Trigonal Ru4IrNi from first principles

This crystal was built from Ru4RhNi (P3m1; itself made from Ru by substitution) by replacing Rh by Ir.

We optimised the atoms and lattice with plane-wave r2SCAN in our DFT code, keeping the symmetry. For comparison we relaxed it with the hybrid HSE06 (our DFT code) and the machine-learned potential PET-OMat-S.

Computing times, on virtual CPUs of a shared AMD EPYC server
Method | k-points | One run
r2SCAN (our DFT code) | 16×16×3 | 86 s on 1 CPU
r2SCAN (VASP) | 16×16×3 | not given
r2SCAN+rVV10 (our DFT code) | 16×16×3 | 49 s on 1 CPU
HSE06 (our DFT code) | 13×13×3 | 63 s on 6 CPUs
PET-OMat-S | n/a | under 1 s on 1 CPU
One run is the wall time to compute the 6-atom cell from scratch, at fixed geometry with those k-points, plus any analysis of its bands, orbitals and charges, which differs between methods.

The properties listed below are for a state with no moment on Ni. HSE06 tends to make a metal's bands too wide and its moments too large, so a GGA is often nearer to measurement. The density of states is a broadened average over interpolated bands, and can be 20% or more from the value at the Fermi level itself.

The crystal is trigonal (P3m1). Its primitive cell in extended XYZ format, in Å:
6
Lattice="2.6914 0 0 -1.3457 2.3308 0 0 0 12.6372" pbc="T T T"
Ni 0 1.554 5.275
Ru 1.346 0.777 3.264
Ru 1.346 0.777 7.318
Ru 0 1.554 9.413
Ru 1.346 0.777 11.534
Ir 0 1.554 1.108

At 0 K, PET-OMat-S finds no imaginary vibration at the zone centre. In r2SCAN it is unstable against its elements.

Property | Method and value
Formation energy (eV/atom) | r2SCAN gives 0.053, HSE06 gives 0.095, PET-OMat-S gives 0.042
Volume per atom (Å³) | r2SCAN gives 13.21, HSE06 gives 12.98, PET-OMat-S gives 13.51
Bulk modulus (GPa) | PET-OMat-S gives 281
Density of states at E_F (states/eV per atom) | r2SCAN gives 0.91, HSE06 gives 0.65

It has no band gap in r2SCAN, and the states at the Fermi level are mainly Ru d and Ni d. It has none in HSE06 either.